Crystal record: Ag3Sn5 (Pmmm)

The starting structure is that of Ag3In (Pm-3m), with half of the Ag replaced by Sn and In replaced by Sn in one ordered arrangement.

Method
We optimised the atoms and lattice with plane-wave r2SCAN in our DFT code, keeping the symmetry. For comparison we relaxed it with PBEsol (our DFT code) and the machine-learned potential PET-MAD-S 1.6.

Computing times, on virtual CPUs of a shared AMD EPYC server
Method | k-points | One run
r2SCAN (our DFT code) | 9×9×4 | 88 s on 1 CPU
r2SCAN (VASP) | 9×9×4 | not given
PBEsol (our DFT code) | 9×9×4 | 73 s on 1 CPU
r2SCAN+SOC (our DFT code) | 9×9×4 | 98 s on 2 CPUs
HSE06 (our DFT code) | 7×7×3 | 68 s on 4 CPUs
PET-MAD-S 1.6 | n/a | under 1 s on 1 CPU
One run is the wall time to compute the 8-atom cell from scratch, at fixed geometry with those k-points, plus any analysis of its bands, orbitals and charges, which differs between methods.

A machine-learned potential finds that this structure, once disturbed, distorts and gains at least 18 meV per atom. The density of states is a broadened average over interpolated bands, and can be 20% or more from the value at the Fermi level itself.

Structure
data_Ag3Sn5
_symmetry_space_group_name_H-M 'Pmmm'
_symmetry_Int_Tables_number 47
_cell_length_a 4.369
_cell_length_b 4.52
_cell_length_c 9.453
_cell_angle_alpha 90
_cell_angle_beta 90
_cell_angle_gamma 90
loop_
_atom_site_label
_atom_site_fract_x
_atom_site_fract_y
_atom_site_fract_z
Ag1 0.5 0.5 0
Ag2 0.5 0 0.2234
Sn1 0 0.5 0.2361
Sn2 0 0 0
Sn3 0.5 0.5 0.5
Sn4 0 0 0.5

Stability
At 0 K, PBEsol finds a vibration that is very soft or unstable. In r2SCAN it is unstable against its elements.

Properties
Formation energy (eV/atom): r2SCAN gives 0.195, PBEsol gives 0.047, PET-MAD-S 1.6 gives 0.183
Volume per atom (Å³): r2SCAN gives 23.33, PBEsol gives 22.47, PET-MAD-S 1.6 gives 23.03
Bulk modulus (GPa): PBEsol gives 69, PET-MAD-S 1.6 gives 56
Density of states at E_F (states/eV per atom): r2SCAN gives 0.31, PBEsol gives 0.33

It has no band gap in r2SCAN. It has none in HSE06 either. With 12×12×6 k-points in place of 9×9×4, r2SCAN gives a density of states at E_F of 0.36 states/eV per atom.